Relaxed structures: ZnSnGe2O7

One point defect at a time was put into ZnSnGe2O7: O vacancy (site 1 of 4); Zn-on-Ge antisite. The perfect cell has 33 atoms. Its lattice was held, and the atoms relaxed.

ZnSnGe2O7 (C2), relaxed in HSE06:
{"group": "C2", "cell": {"a": 6.667, "b": 8.507, "c": 4.923, "beta": 104.69}, "sites": [["Ge", "4c", 0.2201, 0.0053, 0.4072], ["O", "2b", 0, 0.0699, 0.5], ["O", "4c", 0.0924, 0.4879, 0.2698], ["O", "4c", 0.1975, 0.8262, 0.2383], ["O", "4c", 0.2471, 0.1603, 0.1799], ["Sn", "2a", 0, 0.6752, 0], ["Zn", "2a", 0, 0.2956, 0]]}

ZnSnGe2O7 (C2), relaxed in r2SCAN+D3(BJ):
{"group": "C2", "cell": {"a": 6.633, "b": 8.458, "c": 4.913, "beta": 104.49}, "sites": [["Ge", "4c", 0.2213, 0.0051, 0.4085], ["O", "2b", 0, 0.0719, 0.5], ["O", "4c", 0.0915, 0.4863, 0.2686], ["O", "4c", 0.201, 0.8253, 0.239], ["O", "4c", 0.2475, 0.1622, 0.1825], ["Sn", "2a", 0, 0.6754, 0], ["Zn", "2a", 0, 0.2948, 0]]}

A neutral O vacancy (site 1 of 4) in ZnSnGe2O7 (C2), 33-atom cell, relaxed in HSE06:
32
Lattice="5.5175 0 4.6465 4.4806 -4.2536 -4.8577 4.4806 4.2536 -4.8577" pbc="T T T"
Ge 9.912 0.055 -7.692
O 8.414 0.685 -7.032
Ge 6.805 0.066 -6.742
O 10.855 -0.168 -6.217
O 6.715 -1.47 -5.939
O 6.359 1.445 -5.715
Zn 8.07 2.502 -5.166
Sn 7.771 -2.845 -4.874
O 9.378 1.393 -4.101
O 5.895 -2.909 -3.956
O 8.902 -1.452 -3.872
O 11.56 -0.075 -3.675
O 4.72 0 -3.618
O 5.21 2.799 -3.598
Ge 8.815 0.084 -3.06
O 7.232 0.64 -2.631
Ge 5.654 0.096 -2.124
O 9.674 -0.033 -1.531
O 2.976 -0.093 -1.408
O 5.685 -1.442 -1.275
O 8.68 -3.059 -1.088
O 5.159 1.328 -0.965
Sn 9.927 1.659 -0.342
Sn 6.803 -2.795 -0.198
Zn 9.959 -1.712 -0.197
Zn 6.358 2.505 0.127
O 8.042 1.443 0.537
O 7.916 -1.457 0.804
O 3.632 -0.221 1.22
Ge 7.744 0.067 1.643
O 6.089 0.463 1.994
Ge 4.645 -0.269 2.755

A neutral O vacancy (site 1 of 4) in ZnSnGe2O7 (C2), 33-atom cell, relaxed in PBEsol:
32
Lattice="5.4687 0 4.6934 4.4087 -4.2705 -4.8683 4.4087 4.2705 -4.8683" pbc="T T T"
Ge 9.767 0.009 -7.644
O 8.296 0.613 -6.866
Ge 6.626 0.059 -6.708
O 10.769 -0.216 -6.186
O 6.445 -1.48 -5.86
O 6.263 1.489 -5.696
Zn 7.997 2.49 -5.204
Sn 7.612 -2.868 -4.854
O 9.27 1.425 -4.063
O 5.769 -2.92 -3.881
O 8.784 -1.476 -3.839
O 11.446 -0.099 -3.655
O 4.481 0.024 -3.556
O 5.105 2.765 -3.545
Ge 8.693 0.086 -3.047
O 7.081 0.647 -2.686
Ge 5.519 0.104 -2.099
O 9.58 0.015 -1.512
O 2.893 -0.117 -1.366
O 5.577 -1.449 -1.241
O 8.64 -3.044 -1.131
O 5.057 1.38 -0.959
Sn 9.77 1.835 -0.416
Sn 6.757 -2.822 -0.18
Zn 9.891 -1.699 -0.205
Zn 6.261 2.492 0.188
O 7.938 1.489 0.486
O 7.932 -1.525 0.81
O 3.577 -0.249 1.235
Ge 7.85 0.058 1.607
O 6.114 0.428 1.876
Ge 4.675 -0.224 2.707

A neutral O vacancy (site 1 of 4) in ZnSnGe2O7 (C2), 33-atom cell, relaxed in r2SCAN:
32
Lattice="5.5102 0 4.6541 4.4652 -4.2427 -4.8545 4.4652 4.2427 -4.8545" pbc="T T T"
Ge 9.878 0.047 -7.662
O 8.396 0.692 -6.96
Ge 6.773 0.066 -6.727
O 10.841 -0.188 -6.197
O 6.651 -1.475 -5.923
O 6.337 1.456 -5.702
Zn 8.073 2.478 -5.196
Sn 7.736 -2.845 -4.863
O 9.37 1.404 -4.087
O 5.861 -2.904 -3.937
O 8.872 -1.445 -3.863
O 11.558 -0.087 -3.669
O 4.698 0 -3.621
O 5.153 2.774 -3.548
Ge 8.788 0.094 -3.053
O 7.212 0.683 -2.631
Ge 5.639 0.11 -2.129
O 9.655 -0.037 -1.527
O 2.953 -0.106 -1.402
O 5.679 -1.432 -1.278
O 8.676 -3.038 -1.103
O 5.138 1.335 -0.961
Sn 9.896 1.674 -0.342
Sn 6.805 -2.789 -0.193
Zn 9.957 -1.703 -0.204
Zn 6.336 2.49 0.148
O 8.012 1.44 0.531
O 7.931 -1.47 0.822
O 3.611 -0.243 1.219
Ge 7.739 0.062 1.643
O 6.072 0.465 1.963
Ge 4.639 -0.272 2.746

A neutral O vacancy (site 1 of 4) in ZnSnGe2O7 (C2), 33-atom cell, relaxed in r2SCAN+D3(BJ):
32
Lattice="5.4961 0 4.6495 4.4507 -4.2288 -4.8459 4.4507 4.2288 -4.8459" pbc="T T T"
Ge 9.846 0.045 -7.636
O 8.374 0.692 -6.914
Ge 6.745 0.067 -6.708
O 10.817 -0.196 -6.18
O 6.614 -1.474 -5.907
O 6.312 1.456 -5.687
Zn 8.056 2.462 -5.196
Sn 7.706 -2.84 -4.849
O 9.352 1.405 -4.076
O 5.838 -2.895 -3.921
O 8.838 -1.441 -3.85
O 11.535 -0.09 -3.659
O 4.667 0.006 -3.611
O 5.112 2.762 -3.527
Ge 8.76 0.099 -3.047
O 7.186 0.702 -2.639
Ge 5.62 0.118 -2.128
O 9.624 -0.033 -1.523
O 2.938 -0.11 -1.394
O 5.677 -1.424 -1.28
O 8.661 -3.03 -1.108
O 5.116 1.334 -0.957
Sn 9.858 1.69 -0.352
Sn 6.796 -2.781 -0.193
Zn 9.934 -1.694 -0.204
Zn 6.313 2.478 0.157
O 7.985 1.437 0.522
O 7.928 -1.477 0.825
O 3.595 -0.252 1.221
Ge 7.737 0.059 1.636
O 6.062 0.449 1.939
Ge 4.634 -0.277 2.735

A neutral Zn-on-Ge antisite in ZnSnGe2O7 (C2), 33-atom cell, spin-polarized, relaxed in HSE06:
33
Lattice="5.5175 0 4.6465 4.4806 -4.2536 -4.8577 4.4806 4.2536 -4.8577" pbc="T T T"
Zn 10.152 0.302 -7.823
O 8.383 0.983 -7.534
Ge 7.043 0.097 -6.91
O 7.491 -1.508 -6.51
O 10.726 -0.287 -6.059
O 6.406 1.094 -5.603
Sn 7.784 -2.735 -4.993
Sn 11.093 1.467 -4.917
Zn 7.565 2.509 -4.762
O 5.951 -2.623 -4.306
Zn 4.125 -1.966 -4.3
O 9.182 1.405 -4.17
O 8.867 -1.418 -3.868
O 5.521 2.781 -3.874
O 11.366 -0.043 -3.562
O 4.593 -0.071 -3.408
Ge 8.747 0.104 -3.027
O 7.13 0.717 -2.751
Ge 5.709 -0.001 -2.03
O 9.481 2.76 -1.554
O 5.947 -1.609 -1.486
O 9.466 -0.186 -1.47
O 2.879 -0.17 -1.281
O 8.468 -3.104 -0.954
O 5.246 1.14 -0.795
Sn 9.966 1.324 -0.279
Zn 6.348 2.392 0.402
O 8.083 1.387 0.572
O 7.662 -1.411 0.94
O 3.535 -0.057 1.308
Ge 7.726 0.121 1.769
O 6.104 0.794 2.054
Ge 4.636 0.065 2.686

A neutral Zn-on-Ge antisite in ZnSnGe2O7 (C2), 33-atom cell, spin-polarized, relaxed in PBEsol:
33
Lattice="5.4687 0 4.6934 4.4087 -4.2705 -4.8683 4.4087 4.2705 -4.8683" pbc="T T T"
Zn 10.051 0.197 -7.831
O 8.293 0.945 -7.643
Ge 6.912 0.155 -6.904
O 7.281 -1.463 -6.446
O 10.643 -0.234 -6.065
O 6.307 1.253 -5.658
Sn 7.747 -2.753 -5.009
Zn 4.084 -1.856 -4.389
O 5.853 -2.665 -4.282
Zn 7.309 2.318 -4.298
O 9.085 1.467 -4.122
O 8.881 -1.48 -3.862
O 5.46 2.725 -3.778
O 4.527 -0.082 -3.454
O 11.126 0.01 -3.487
Ge 8.853 0.056 -2.995
O 7.147 0.628 -2.849
Ge 5.684 -0.009 -2.1
O 5.92 -1.639 -1.601
O 8.969 2.66 -1.537
O 9.398 -0.182 -1.338
O 2.846 -0.109 -1.29
O 8.457 -3.028 -0.898
O 5.259 1.129 -0.831
Sn 9.819 1.459 -0.187
Sn 6.537 -2.791 -0.121
Zn 6.37 2.535 0.105
O 7.927 1.448 0.663
O 7.622 -1.437 0.97
O 3.362 -0.041 1.35
Ge 7.592 0.122 1.819
O 5.932 0.646 2.073
Ge 4.469 0.017 2.78

A neutral Zn-on-Ge antisite in ZnSnGe2O7 (C2), 33-atom cell, spin-polarized, relaxed in r2SCAN:
33
Lattice="5.5102 0 4.6541 4.4652 -4.2427 -4.8545 4.4652 4.2427 -4.8545" pbc="T T T"
Zn 10.16 0.228 -7.819
O 8.406 0.976 -7.586
Ge 7.023 0.153 -6.894
O 7.434 -1.444 -6.436
O 10.715 -0.254 -6.068
O 6.378 1.201 -5.628
Sn 7.822 -2.748 -5.002
Zn 4.129 -1.847 -4.41
Zn 7.409 2.358 -4.376
O 5.927 -2.638 -4.288
O 9.178 1.421 -4.134
O 8.918 -1.461 -3.843
O 5.53 2.747 -3.82
O 4.616 -0.083 -3.451
O 11.33 -0.018 -3.53
Ge 8.844 0.064 -2.994
O 7.191 0.673 -2.8
Ge 5.737 -0.006 -2.089
O 6.014 -1.616 -1.579
O 9.151 2.659 -1.566
O 9.495 -0.18 -1.389
O 2.861 -0.131 -1.293
O 8.513 -3.041 -0.919
O 5.28 1.107 -0.822
Sn 9.916 1.43 -0.21
Sn 6.595 -2.797 -0.117
Zn 6.396 2.491 0.152
O 8.017 1.407 0.628
O 7.667 -1.433 0.952
O 3.429 -0.046 1.331
Ge 7.639 0.111 1.792
O 6.007 0.688 2.069
Ge 4.54 0.03 2.735

A neutral Zn-on-Ge antisite in ZnSnGe2O7 (C2), 33-atom cell, spin-polarized, relaxed in r2SCAN+D3(BJ):
33
Lattice="5.4961 0 4.6495 4.4507 -4.2288 -4.8459 4.4507 4.2288 -4.8459" pbc="T T T"
Zn 10.195 0.265 -7.715
O 8.403 0.943 -7.492
Ge 7.01 0.069 -6.891
O 7.386 -1.558 -6.506
O 10.657 -0.284 -6.001
O 6.384 1.073 -5.591
Sn 7.751 -2.733 -4.972
Sn 11.027 1.417 -4.944
Zn 7.471 2.495 -4.708
O 5.86 -2.718 -4.316
Zn 4.086 -1.917 -4.278
O 9.132 1.481 -4.134
O 8.782 -1.384 -3.861
O 5.499 2.765 -3.852
O 11.314 -0.052 -3.533
O 4.606 -0.106 -3.432
Ge 8.709 0.142 -3.021
O 7.095 0.805 -2.732
Ge 5.702 -0.004 -2.041
O 6.026 -1.621 -1.582
O 9.411 -0.181 -1.459
O 9.387 2.743 -1.536
O 2.866 -0.184 -1.285
O 8.495 -3.013 -0.89
O 5.227 1.073 -0.754
Sn 9.913 1.332 -0.254
Zn 6.342 2.467 0.22
O 8.019 1.37 0.575
O 7.618 -1.446 0.998
O 3.42 -0.013 1.374
Ge 7.625 0.121 1.785
O 6.017 0.791 2.042
Ge 4.573 0.091 2.74
